Computed properties of As2OS2 (P4/nmm)

This crystal was modelled from Bi2OS2 (P4/nmm) by replacing Bi by As.

Structure relaxed by r2SCAN+D3(BJ) in our DFT code. Also run on that structure: the hybrid HISS (our DFT code). Relaxed separately: rVV10 (our DFT code) and the hybrid HSE06+D3(BJ) (our DFT code).

Computing times, on virtual CPUs of a shared AMD EPYC server
Method | k-points | One run
r2SCAN+D3(BJ) (our DFT code) | 7×7×2 | 27 s on 1 CPU
rVV10 (our DFT code) | 7×7×2 | 20 s on 1 CPU
r2SCAN (our DFT code) | 7×7×2 | 19 s on 1 CPU
TASK (VASP) | 7×7×2 | not given
HISS (our DFT code) | 7×7×2 | 61 s on 2 CPUs
HSE06+D3(BJ) (our DFT code) | 7×7×2 | 65 s on 2 CPUs
One run is the wall time to compute the 10-atom cell from scratch, at fixed geometry with those k-points, plus any analysis of its bands, orbitals and charges, which differs between methods.

A machine-learned potential finds that this structure, once disturbed, distorts and gains at least 84 meV per atom. The formation energy's elemental references include the S8 molecule. HSE06+D3(BJ) (our DFT code): In tests on layered crystals, this functional made a layer's own lattice about 1% too small, and put the layers about 3% too close. HISS is a doubly range-separated hybrid on PBE, with exact exchange only at middle range. A review of the runs doubts the band gap from HISS (our DFT code), as the k-points may have missed a band edge, or a crossing of bands. A review of the runs doubts the band gap from HISS (our DFT code), as the result may owe much to the strain of another method's geometry.

{"space_group": "P4/nmm (No. 129, origin choice 1)", "abc_angstrom": [3.577, 3.577, 12.985], "angles": [90, 90, 90], "sites": [["O", "2a", 0, 0, 0], ["S", "2c", 0.5, 0, 0.3859], ["S", "2c", 0, 0.5, 0.1889], ["As", "2c", 0.5, 0, 0.0874], ["As", "2c", 0, 0.5, 0.3599]]}

Property | r2SCAN+D3(BJ) | HISS | rVV10 | HSE06+D3(BJ)
Band gap (eV) | 0.00 | 0.24 | 0.21 | n/a
Formation energy (eV/atom) | −0.327 | n/a | −0.420 | −0.319
Volume per atom (Å³) | 16.61 | n/a | 17.76 | 15.90
Highest TO phonon at Γ (cm⁻¹) | n/a | n/a | 478 | 558

It has no band gap in r2SCAN+D3(BJ).

At 0 K, r2SCAN+D3(BJ) finds a vibration that is very soft or unstable.